Ag5MnO4 (Pmn21)

The starting structure is that of Na5MnO4 (Pmn21), with Na replaced by Ag.

Method
VASP relaxed the atoms and the lattice in PBE+U, with PBE PAW potentials (O, Mn_pv, Ag), a 520 eV cutoff, Gaussian smearing of 0.05 eV, U = 3.9 eV on Mn d and 3×4×4 k-points along the computed cell's own vectors. r2SCAN was run once at that geometry, with no U, from the same starting spins. The spins are collinear and spin–orbit coupling is left out, so no moment has an orbital part. An atom's moment is the part within a sphere round it, so the atoms' moments needn't add up to the cell's. In a test, such moments on V to Ni lay typically 0.2 to 0.4 μB from measured ordered moments. In a test, a search of spin orders like the one below ended with antiparallel spins for three in four known antiferromagnets, and with parallel ones for seven in eight ferromagnets.

Computing times, on virtual CPUs of a shared Intel Xeon server
Method | k-points | Work | Runs | Total CPU time
PBE+U (VASP) | 3×4×4 | 1 cell of 20 atoms, relaxed | 6 | 2.1 h
r2SCAN (VASP) | 3×4×4 | 1 cell of 20 atoms, fixed geometry | 1 | 45 min
A total includes any relaxation, mostly from another method's geometry, and further runs for band edges, spin states, other properties or references, whose cells and meshes can differ.

The atoms moved far, or the cell changed much in shape, as it relaxed. So its bonds may not be those of the starting structure. In a metal, r2SCAN tends to overstate moments. The PBE+U formation energy is against the pure elements, each relaxed by the same method but with no U on Mn. It includes the fitted corrections of Wang et al. (2021) that the Materials Project uses: −0.687 eV for each O and −1.668 eV for each Mn. In a test on known compounds, such values lay typically 0.05 eV per atom from measured enthalpies, and over 0.18 in one case of ten. It doesn't show whether the crystal is stable against other compounds.

Structure
The crystal is orthorhombic (Pmn21). Its 20-atom cell in POSCAR format:
Ag5MnO4
1.0
9.5658 0 0
0 5.6892 0
0 0 5.6518
O Mn Ag
8 2 10
Direct
0.5 0.891 0.6478
0 0.109 0.1478
0.5 0.3265 0.1518
0 0.6735 0.6518
0.6984 0.2256 0.5042
0.8016 0.7744 0.0042
0.1984 0.7744 0.0042
0.3016 0.2256 0.5042
0.5 0.1622 0.4575
0 0.8378 0.9575
0.5 0.663 0.3488
0 0.337 0.8488
0.7137 0.5247 0.7448
0.2137 0.4753 0.2448
0.2863 0.5247 0.7448
0.7863 0.4753 0.2448
0.1545 0.93 0.4944
0.8455 0.93 0.4944
0.6545 0.07 0.9944
0.3455 0.07 0.9944

Spin moments in μB, in the same order of atoms:
PBE+U: −0.02 −0.02 −0.02 −0.02 −0.02 −0.02 −0.02 −0.02 3.81 3.81 0.02 0.02 0.01 0.01 0.01 0.01 0.02 0.02 0.02 0.02
r2SCAN: 0.04 0.04 0.02 0.02 0.02 0.02 0.02 0.02 3.58 3.58 0.02 0.02 0.01 0.01 0.01 0.01 0.03 0.03 0.03 0.03

Results
Property | Method and value
Net spin moment of the 20-atom cell | PBE+U gives 7.98 μB, r2SCAN gives 8.00 μB
Formation energy | PBE+U gives −0.604 eV/atom
Volume | PBE+U gives 15.38 Å³ per atom

In PBE+U the state given has parallel spins, and no gap or one of under 0.1 eV. Its spins started with sizes of 5 μB on Mn. The crystal was first relaxed from a start with parallel spins, and one other pattern of signs was then tried at that geometry. The first state is the one given. The other had antiparallel spins that cancel, and lay 2 meV per atom of Mn above it. So small a difference leaves the true order open. The relaxation kept the symmetry of the atoms and their starting spins. Any distortions of under 0.02 Å were then averaged out.